W2PtAl5 (P4/mmm)

The starting structure is that of W2CuAl5 (P4/mmm), with Cu replaced by Pt.

Method
PBEsol: plane-wave DFT (Quantum ESPRESSO), gave the structure
PET-OMat-S: machine-learned potential, relaxed for itself
r2SCAN: meta-GGA DFT (VASP), relaxed for itself

Computing times, on virtual CPUs of a shared server
Method | k-points | One run
PBEsol (Quantum ESPRESSO) | 9×9×4 | 88 s on 4 CPUs
r2SCAN (VASP) | 9×9×4 | not given
PET-OMat-S | n/a | under 1 s on 1 CPU
One run is the wall time to compute the 8-atom cell from scratch, at fixed geometry with those k-points, plus any analysis of its bands, orbitals and charges, which differs between methods.

The density of states is a broadened average over interpolated bands, and can be 20% or more from the value at the Fermi level itself.

Structure
The crystal is tetragonal (P4/mmm). Its primitive cell in POSCAR format:
W2PtAl5
1.0
3.8334 0 0
0 3.8334 0
0 0 8.1475
Al W Pt
5 2 1
Direct
0 0.5 0.2578
0.5 0 0.7422
0.5 0 0.2578
0 0.5 0.7422
0.5 0.5 0
0 0 0
0.5 0.5 0.5
0 0 0.5

Stability
At 0 K, PET-OMat-S finds a vibration that is very soft or unstable.

Properties
Property | Method and value
Formation energy (eV/atom) | PBEsol gives −0.148, PET-OMat-S gives −0.167, r2SCAN gives −0.188
Volume per atom (Å³) | PBEsol gives 14.97, PET-OMat-S gives 15.37, r2SCAN gives 14.99
Bulk modulus (GPa) | PET-OMat-S gives 155
Density of states at E_F (states/eV per atom) | PBEsol gives 0.52, r2SCAN gives 0.50

It has no band gap in PBEsol, and the states at the Fermi level are mainly W d and Pt d.